Computed properties of La6Sb2AsTe3 (C2/m)

This crystal was derived from La2AsSe (P4/mmm) by replacing Se by Te, then replacing 66.7% of the As by Sb in an ordered pattern.

Structure relaxed by r2SCAN in our DFT code. Relaxed separately: PBEsol (our DFT code) and the machine-learned potential PET-MAD-S 1.6.

Computing times, on virtual CPUs of a shared AMD EPYC server
Method | k-points | One run
r2SCAN (our DFT code) | 6×6×4 | 2.4 min on 2 CPUs
PBEsol (our DFT code) | 6×6×4 | 2.2 min on 1 CPU
PET-MAD-S 1.6 | n/a | under 1 s on 1 CPU
One run is the wall time to compute the 12-atom cell from scratch, at fixed geometry with those k-points, plus any analysis of its bands, orbitals and charges, which differs between methods.

The density of states is a broadened average over interpolated bands, and can be 20% or more from the value at the Fermi level itself.

{"space_group": "C2/m (No. 12)", "abc_angstrom": [14.443, 6.468, 9.136], "angles": [90, 108.35, 90], "sites": [["As", "2b", 0, 0.5, 0], ["Sb", "4i", 0.1698, 0, 0.3339], ["Te", "2d", 0, 0.5, 0.5], ["Te", "4i", 0.8336, 0, 0.1662], ["La", "4i", 0.3395, 0, 0.1607], ["La", "2c", 0, 0, 0.5], ["La", "4i", 0.6614, 0, 0.3224], ["La", "2a", 0, 0, 0]]}

Property | Method and value
Formation energy (eV/atom) | r2SCAN gives −1.763, PBEsol gives −1.502, PET-MAD-S 1.6 gives −1.776
Volume per atom (Å³) | r2SCAN gives 33.75, PBEsol gives 32.20, PET-MAD-S 1.6 gives 33.64
Bulk modulus (GPa) | PBEsol gives 63, PET-MAD-S 1.6 gives 55
Density of states within 0.4 eV of E_F (states/eV per atom) | r2SCAN gives 0.46, PBEsol gives 0.47

It has no band gap in r2SCAN. N12 in the program VASP disagrees on the density of states within 0.4 eV of E_F, giving 0.71 states/eV per atom.

At 0 K, r2SCAN finds no imaginary vibration at the zone centre.